Relaxed structures: Mo5Se7Te3

Sheets with different numbers of layers were taken from layered Mo5Se7Te3, stacked as in the bulk. Each sheet stands free in vacuum, and its atoms and in-plane lattice relaxed.

A sheet of Mo5Se7Te3 (Cm), 1 layer, relaxed in PBE+D3(BJ) (GPAW):
15
Lattice="3.3444 0 0 -1.6722 14.4463 0 0 0 16.5522" pbc="T T F"
Te 1.672 4.765 6.48
Te 0 7.762 6.467
Te 0 13.484 6.524
Se 0 1.9 6.74
Se 1.672 10.616 6.735
Mo 1.672 6.744 8.334
Mo 1.672 0.979 8.404
Mo 0 3.818 8.381
Mo 0 9.667 8.385
Mo 1.672 12.502 8.411
Se 1.672 4.825 9.994
Se 0 7.699 9.981
Se 0 13.488 10.041
Se 0 1.925 10.068
Se 1.672 10.582 10.065

A sheet of Mo5Se7Te3 (Cm), 2 layers, relaxed in PBE+D3(BJ) (GPAW):
30
Lattice="3.3447 0 0 -1.6723 14.4485 0 0 0 23.0719" pbc="T T F"
Te 0 7.757 6.449
Te 1.672 4.766 6.459
Te 0 13.493 6.494
Se 0 1.899 6.719
Se 1.672 10.619 6.702
Mo 1.672 6.74 8.316
Mo 1.672 0.976 8.383
Mo 0 3.819 8.356
Mo 0 9.672 8.353
Mo 1.672 12.509 8.375
Se 0 1.93 10.041
Se 1.672 4.816 9.976
Se 0 7.706 9.953
Se 1.672 10.595 10.026
Se 0 13.48 10.014
Te 1.672 6.685 13.043
Te 0 9.664 13.04
Te 1.672 0.945 13.067
Se 0 3.818 13.268
Se 1.672 12.52 13.272
Mo 1.672 2.892 14.933
Mo 0 5.725 14.929
Mo 1.672 8.656 14.903
Mo 0 11.581 14.932
Mo 1.672 14.411 14.945
Se 1.672 6.726 16.549
Se 0 9.62 16.543
Se 1.672 0.954 16.57
Se 0 3.826 16.602
Se 1.672 12.5 16.607
